Relaxed structures: InBAsSb

Hydrostatic pressure was applied to InBAsSb. The atoms and the lattice relaxed at each pressure.

InBAsSb (R3m), unstable to distortion according to a learned potential, relaxed in PBEsol (Quantum ESPRESSO):
{"group": "R3m", "cell": {"a": 3.314, "c": 26.182}, "sites": [["As", "3a", 0, 0, 0.4871], ["B", "3a", 0, 0, 0.1286], ["In", "3a", 0, 0, 0.5941], ["Sb", "3a", 0, 0, 0.0402]]}

InBAsSb (R3m), at 1 GPa, relaxed in PBEsol (Quantum ESPRESSO):
{"group": "R3m", "cell": {"a": 3.302, "c": 25.966}, "sites": [["As", "3a", 0, 0, 0.4873], ["B", "3a", 0, 0, 0.1286], ["In", "3a", 0, 0, 0.5945], ["Sb", "3a", 0, 0, 0.0396]]}

InBAsSb (R3m), at 2 GPa, relaxed in PBEsol (Quantum ESPRESSO):
{"group": "R3m", "cell": {"a": 3.289, "c": 25.816}, "sites": [["As", "3a", 0, 0, 0.4874], ["B", "3a", 0, 0, 0.1286], ["In", "3a", 0, 0, 0.5948], ["Sb", "3a", 0, 0, 0.0392]]}

InBAsSb (R3m), at 3 GPa, relaxed in PBEsol (Quantum ESPRESSO):
{"group": "R3m", "cell": {"a": 3.277, "c": 25.659}, "sites": [["As", "3a", 0, 0, 0.4876], ["B", "3a", 0, 0, 0.1285], ["In", "3a", 0, 0, 0.595], ["Sb", "3a", 0, 0, 0.0388]]}
